MnZnS2 (P-3m1)

MnZnS2 was derived from MnZnSe2 (P-3m1; itself made from MnTe by substitution) by replacing Se by S.

PBEsol: plane-wave DFT (GPAW), gave the structure
PET-OMat-S: machine-learned potential, relaxed for itself
r2SCAN: meta-GGA DFT (VASP), at the PBEsol geometry
PBE: plane-wave DFT (VASP), relaxed for itself

Computing times, on virtual CPUs of a shared server
Method | k-points | One run
PBEsol (GPAW) | 11×11×6 | 3.1 min on 2 CPUs
PBE (VASP) | 11×11×6 | not given
r2SCAN (VASP) | 11×11×6 | not given
PET-OMat-S | n/a | under 1 s on 1 CPU
One run is the wall time to compute the 4-atom cell from scratch, at fixed geometry with those k-points, plus any analysis of its bands, orbitals and charges, which differs between methods.

The formation energy's elemental references include antiferromagnetic fcc Mn and the S8 molecule. Bulk MnZnS2 was computed with parallel spins. At its relaxed geometry under PBEsol, the lower of two antiparallel starts ends about 80 meV per magnetic atom lower, so the moment, gap and stability given are not the ground state's.

{"space_group": "P-3m1 (No. 164)", "abc_angstrom": [3.567, 3.567, 5.882], "angles": [90, 90, 120], "sites": [["Mn", "1b", 0, 0, 0.5], ["Zn", "1a", 0, 0, 0], ["S", "2d", 0.3333, 0.6667, 0.2466]]}

Band gap (eV): PBEsol gives 0.00, r2SCAN gives 0.64
Formation energy (eV/atom): PBEsol gives −0.466, PET-OMat-S gives −0.509, PBE gives −0.486
Spin moment per atom (μB): PBEsol gives 1.21, r2SCAN gives 1.25, PBE gives 1.25
Volume per atom (Å³): PBEsol gives 16.20, PET-OMat-S gives 17.17, PBE gives 17.17
Bulk modulus (GPa): PET-OMat-S gives 78
Harmonic-mean electron mass (m_e): r2SCAN gives 0.708
Highest TO phonon at Γ (cm⁻¹): PBEsol gives 275, PET-OMat-S gives 271

It has no band gap in PBEsol.

At 0 K, PBEsol finds no imaginary vibration at the zone centre.